Relaxed structures: NbN

Biaxial strain was applied to NbN in the (11-20) plane. Positive strain is tensile. The atoms and the rest of the lattice relaxed, so that the only stress is the imposed one.

NbN (P63/mmc), -1% biaxial strain in the (11-20) plane, relaxed in PBE (VASP):
{"group": "Cmcm", "cell": {"a": 3.002, "b": 5.114, "c": 5.508}, "sites": [["N", "4a", 0, 0, 0], ["Nb", "4c", 0, 0.3342, 0.75]]}

NbN (P63/mmc), -2% biaxial strain in the (11-20) plane, relaxed in PBE (VASP):
{"group": "Cmcm", "cell": {"a": 3.022, "b": 5.062, "c": 5.453}, "sites": [["N", "4a", 0, 0, 0], ["Nb", "4c", 0, 0.3353, 0.75]]}

NbN (P63/mmc), -3% biaxial strain in the (11-20) plane, relaxed in PBE (VASP):
{"group": "Cmcm", "cell": {"a": 3.045, "b": 5.01, "c": 5.397}, "sites": [["N", "4a", 0, 0, 0], ["Nb", "4c", 0, 0.3368, 0.75]]}

NbN (P63/mmc), -3% biaxial strain in the (11-20) plane, other dimensions held, relaxed in PBE (VASP):
{"group": "Cmcm", "cell": {"a": 2.982, "b": 5.01, "c": 5.397}, "sites": [["N", "4a", 0, 0, 0], ["Nb", "4c", 0, 0.3355, 0.75]]}
